HfScW2VMo (Cm)

This crystal was derived from HfZrW2Mo2 (Imm2; itself made from ZrW2 by substitution) by replacing Zr by Sc, then replacing 50% of the Mo by V in an ordered pattern.

r2SCAN: meta-GGA DFT (VASP), gave the structure
PBEsol: plane-wave DFT (VASP), relaxed for itself
PET-MAD-S 1.6: machine-learned potential, relaxed for itself

Computing times, on virtual CPUs of a shared Intel Xeon server
Method | k-points | One run
r2SCAN (VASP) | 10×10×10 | not given
r2SCAN (GPAW) | 10×10×10 | 10 min on 8 CPUs
PBEsol (VASP) | 10×10×10 | not given
SCAN (VASP) | 10×10×10 | not given
PET-MAD-S 1.6 | n/a | under 1 s on 1 CPU
One run is the wall time to compute the 6-atom cell from scratch, at fixed geometry with those k-points, plus any analysis of its bands, orbitals and charges, which differs between methods.

The density of states is a broadened average over interpolated bands, and can be 20% or more from the value at the Fermi level itself.

data_HfScW2VMo
_symmetry_space_group_name_H-M 'Cm'
_symmetry_Int_Tables_number 8
_cell_length_a 9.174
_cell_length_b 5.356
_cell_length_c 5.261
_cell_angle_alpha 90
_cell_angle_beta 124.84
_cell_angle_gamma 90
loop_
_atom_site_label
_atom_site_fract_x
_atom_site_fract_y
_atom_site_fract_z
Sc1 0 0 0
V1 0.6252 0 0.8755
Mo1 0.6252 0 0.3747
Hf1 0.2497 0 0.7499
W1 0.3749 0.25 0.375

At 0 K, PET-MAD-S 1.6 finds no imaginary vibration in a supercell of 48 atoms. Its r2SCAN energy of mixing from HfScW2Mo2 and HfScW2V2 in the Imm2 structure is −19 meV/atom.

Property | r2SCAN | PBEsol | PET-MAD-S 1.6
Formation energy (eV/atom) | −0.031 | −0.038 | −0.074
Volume per atom (Å³) | 17.68 | 17.28 | 17.74
Bulk modulus (GPa) | n/a | n/a | 162
Density of states within 0.4 eV of E_F (states/eV per atom) | 1.14 | 1.14 | n/a

It has no band gap in r2SCAN.